Relaxed structures: SiO2

Films of SiO2 with (0001) faces were cut to different thicknesses. Each has the bulk's composition, and bare surfaces. The in-plane lattice was held at the bulk's, and all atoms relaxed.

The (0001) surface of SiO2 (P3121), 5.4 Å film, relaxed in PBEsol (Quantum ESPRESSO):
9
Lattice="4.948 0 0 -2.474 4.2851 0 0 0 17.9125" pbc="T T F"
O 3.248 0.429 6.715
Si 3.809 1.599 7.51
O 0.398 1.924 7.813
O 2.907 2.708 8.309
Si 1.422 2.463 8.956
O 0.892 3.871 9.604
O 1.467 1.307 10.099
Si -0.52 4.098 10.402
O -1.252 3.027 11.197
